Relaxed structures: CFN

Hydrostatic pressure was applied to CFN. The atoms and the lattice relaxed at each pressure.

CFN (Imm2), relaxed in r2SCAN+D3(BJ) (our DFT code) (doubtful):
{"group": "Imm2", "cell": {"a": 4.147, "b": 4.315, "c": 5.347}, "sites": [["C", "2a", 0, 0, 0.015], ["F", "2a", 0, 0, 0.7815], ["N", "2a", 0, 0, 0.2312]]}

CFN (Imm2), relaxed in rVV10 (VASP):
{"group": "Imm2", "cell": {"a": 4.073, "b": 4.273, "c": 5.328}, "sites": [["C", "2a", 0, 0, 0.0161], ["F", "2a", 0, 0, 0.7765], ["N", "2a", 0, 0, 0.2351]]}

CFN (Imm2), at 1 GPa, relaxed in r2SCAN+D3(BJ) (our DFT code) (doubtful):
{"group": "Imm2", "cell": {"a": 3.668, "b": 4.498, "c": 5.239}, "sites": [["C", "2a", 0, 0, 0.0151], ["F", "2a", 0, 0, 0.7771], ["N", "2a", 0, 0, 0.2355]]}

CFN (Imm2), at 1 GPa, relaxed in rVV10 (VASP):
{"group": "Imm2", "cell": {"a": 3.556, "b": 4.553, "c": 5.238}, "sites": [["C", "2a", 0, 0, 0.0162], ["F", "2a", 0, 0, 0.7726], ["N", "2a", 0, 0, 0.2389]]}

CFN (Imm2), at 1 GPa, relaxed in LDA (Quantum ESPRESSO) (doubtful):
{"group": "Imm2", "cell": {"a": 3.666, "b": 4.196, "c": 5.132}, "sites": [["C", "2a", 0, 0, 0.0151], ["F", "2a", 0, 0, 0.7715], ["N", "2a", 0, 0, 0.2411]]}

CFN (Imm2), at 1 GPa, relaxed in HSE06+D3 (VASP) (doubtful):
{"group": "Imm2", "cell": {"a": 3.781, "b": 4.571, "c": 5.303}, "sites": [["C", "2a", 0, 0, 0.0157], ["F", "2a", 0, 0, 0.779], ["N", "2a", 0, 0, 0.233]]}

CFN (Imm2), at 2 GPa, relaxed in r2SCAN+D3(BJ) (our DFT code) (doubtful):
{"group": "Imm2", "cell": {"a": 3.465, "b": 4.529, "c": 5.171}, "sites": [["C", "2a", 0, 0, 0.0152], ["F", "2a", 0, 0, 0.7742], ["N", "2a", 0, 0, 0.2383]]}

CFN (Imm2), at 2 GPa, relaxed in rVV10 (VASP):
{"group": "Imm2", "cell": {"a": 3.404, "b": 4.559, "c": 5.179}, "sites": [["C", "2a", 0, 0, 0.0163], ["F", "2a", 0, 0, 0.7701], ["N", "2a", 0, 0, 0.2413]]}

CFN (Imm2), at 2 GPa, relaxed in LDA (Quantum ESPRESSO) (doubtful):
{"group": "Imm2", "cell": {"a": 3.408, "b": 4.318, "c": 5.083}, "sites": [["C", "2a", 0, 0, 0.0151], ["F", "2a", 0, 0, 0.7694], ["N", "2a", 0, 0, 0.2432]]}

CFN (Imm2), at 2 GPa, relaxed in HSE06+D3 (VASP) (doubtful):
{"group": "Imm2", "cell": {"a": 3.568, "b": 4.59, "c": 5.224}, "sites": [["C", "2a", 0, 0, 0.0157], ["F", "2a", 0, 0, 0.7757], ["N", "2a", 0, 0, 0.2362]]}

CFN (Imm2), at 3 GPa, relaxed in r2SCAN+D3(BJ) (our DFT code) (doubtful):
{"group": "Imm2", "cell": {"a": 3.352, "b": 4.518, "c": 5.122}, "sites": [["C", "2a", 0, 0, 0.0152], ["F", "2a", 0, 0, 0.7721], ["N", "2a", 0, 0, 0.2404]]}

CFN (Imm2), at 3 GPa, relaxed in rVV10 (VASP):
{"group": "Imm2", "cell": {"a": 3.305, "b": 4.544, "c": 5.136}, "sites": [["C", "2a", 0, 0, 0.0164], ["F", "2a", 0, 0, 0.7682], ["N", "2a", 0, 0, 0.2432]]}

CFN (Imm2), at 3 GPa, relaxed in LDA (Quantum ESPRESSO) (doubtful):
{"group": "Imm2", "cell": {"a": 3.286, "b": 4.339, "c": 5.045}, "sites": [["C", "2a", 0, 0, 0.0152], ["F", "2a", 0, 0, 0.7677], ["N", "2a", 0, 0, 0.2449]]}

CFN (Imm2), at 3 GPa, relaxed in HSE06+D3 (VASP) (doubtful):
{"group": "Imm2", "cell": {"a": 3.445, "b": 4.569, "c": 5.165}, "sites": [["C", "2a", 0, 0, 0.0158], ["F", "2a", 0, 0, 0.7732], ["N", "2a", 0, 0, 0.2387]]}
